Relaxed structures: Sr2Si3

Biaxial strain was applied to Sr2Si3 in the (001) plane. Positive strain is tensile. The atoms and the rest of the lattice relaxed, so that the only stress is the imposed one.

Sr2Si3 (Cmcm), unstable to distortion according to a learned potential, relaxed in PBEsol (GPAW):
{"group": "Cmcm", "cell": {"a": 4.688, "b": 25.568, "c": 3.996}, "sites": [["Si", "4c", 0, 0.3302, 0.75], ["Si", "4c", 0, 0.3828, 0.25], ["Si", "4c", 0, 0.476, 0.25], ["Sr", "4c", 0, 0.0707, 0.25], ["Sr", "4c", 0, 0.2022, 0.75]]}

Sr2Si3 (Cmcm), -2.4% biaxial strain in the (001) plane, relaxed in r2SCAN (VASP):
{"group": "Cmcm", "cell": {"a": 4.659, "b": 25.07, "c": 4.093}, "sites": [["Si", "4c", 0, 0.3318, 0.75], ["Si", "4c", 0, 0.3832, 0.25], ["Si", "4c", 0, 0.4777, 0.25], ["Sr", "4c", 0, 0.0706, 0.25], ["Sr", "4c", 0, 0.2024, 0.75]]}

Sr2Si3 (Cmcm), -2.4% biaxial strain in the (001) plane, relaxed in PBEsol (GPAW):
{"group": "Cmcm", "cell": {"a": 4.575, "b": 24.951, "c": 4.08}, "sites": [["Si", "4c", 0, 0.3314, 0.75], ["Si", "4c", 0, 0.3831, 0.25], ["Si", "4c", 0, 0.4774, 0.25], ["Sr", "4c", 0, 0.0707, 0.25], ["Sr", "4c", 0, 0.2029, 0.75]]}

Sr2Si3 (Cmcm), -1.2% biaxial strain in the (001) plane, relaxed in r2SCAN (VASP):
{"group": "Cmcm", "cell": {"a": 4.717, "b": 25.378, "c": 4.061}, "sites": [["Si", "4c", 0, 0.3314, 0.75], ["Si", "4c", 0, 0.3833, 0.25], ["Si", "4c", 0, 0.4773, 0.25], ["Sr", "4c", 0, 0.0705, 0.25], ["Sr", "4c", 0, 0.202, 0.75]]}

Sr2Si3 (Cmcm), -1.2% biaxial strain in the (001) plane, relaxed in PBEsol (GPAW):
{"group": "Cmcm", "cell": {"a": 4.631, "b": 25.258, "c": 4.044}, "sites": [["Si", "4c", 0, 0.331, 0.25], ["Si", "4c", 0, 0.3832, 0.75], ["Si", "4c", 0, 0.4769, 0.75], ["Sr", "4c", 0, 0.0706, 0.75], ["Sr", "4c", 0, 0.2025, 0.25]]}

Sr2Si3 (Cmcm), +1.2% biaxial strain in the (001) plane, relaxed in r2SCAN (VASP):
{"group": "Cmcm", "cell": {"a": 4.831, "b": 25.995, "c": 3.989}, "sites": [["Si", "4c", 0, 0.3303, 0.75], ["Si", "4c", 0, 0.3829, 0.25], ["Si", "4c", 0, 0.4759, 0.25], ["Sr", "4c", 0, 0.0705, 0.25], ["Sr", "4c", 0, 0.2014, 0.75]]}

Sr2Si3 (Cmcm), +1.2% biaxial strain in the (001) plane, relaxed in PBEsol (GPAW):
{"group": "Cmcm", "cell": {"a": 4.744, "b": 25.872, "c": 3.97}, "sites": [["Si", "4c", 0, 0.33, 0.75], ["Si", "4c", 0, 0.3829, 0.25], ["Si", "4c", 0, 0.4757, 0.25], ["Sr", "4c", 0, 0.0706, 0.25], ["Sr", "4c", 0, 0.2018, 0.75]]}

Sr2Si3 (Cmcm), +2.4% biaxial strain in the (001) plane, relaxed in r2SCAN (VASP):
{"group": "Cmcm", "cell": {"a": 4.889, "b": 26.303, "c": 3.964}, "sites": [["Si", "4c", 0, 0.3301, 0.25], ["Si", "4c", 0, 0.3828, 0.75], ["Si", "4c", 0, 0.4756, 0.75], ["Sr", "4c", 0, 0.0704, 0.75], ["Sr", "4c", 0, 0.201, 0.25]]}

Sr2Si3 (Cmcm), +2.4% biaxial strain in the (001) plane, relaxed in PBEsol (GPAW):
{"group": "Cmcm", "cell": {"a": 4.8, "b": 26.178, "c": 3.942}, "sites": [["Si", "4c", 0, 0.3298, 0.75], ["Si", "4c", 0, 0.3829, 0.25], ["Si", "4c", 0, 0.4752, 0.25], ["Sr", "4c", 0, 0.0705, 0.25], ["Sr", "4c", 0, 0.2015, 0.75]]}

Sr2Si3 (Cmcm), +2.4% biaxial strain in the (001) plane, other dimensions held, relaxed in r2SCAN (VASP):
{"group": "Cmcm", "cell": {"a": 4.889, "b": 26.303, "c": 4.014}, "sites": [["Si", "4c", 0, 0.3305, 0.25], ["Si", "4c", 0, 0.383, 0.75], ["Si", "4c", 0, 0.4759, 0.75], ["Sr", "4c", 0, 0.0703, 0.75], ["Sr", "4c", 0, 0.2008, 0.25]]}

Sr2Si3 (Cmcm), +2.4% biaxial strain in the (001) plane, other dimensions held, relaxed in PBEsol (GPAW):
{"group": "Cmcm", "cell": {"a": 4.8, "b": 26.178, "c": 3.997}, "sites": [["Si", "4c", 0, 0.3304, 0.75], ["Si", "4c", 0, 0.3831, 0.25], ["Si", "4c", 0, 0.4757, 0.25], ["Sr", "4c", 0, 0.0704, 0.25], ["Sr", "4c", 0, 0.2012, 0.75]]}
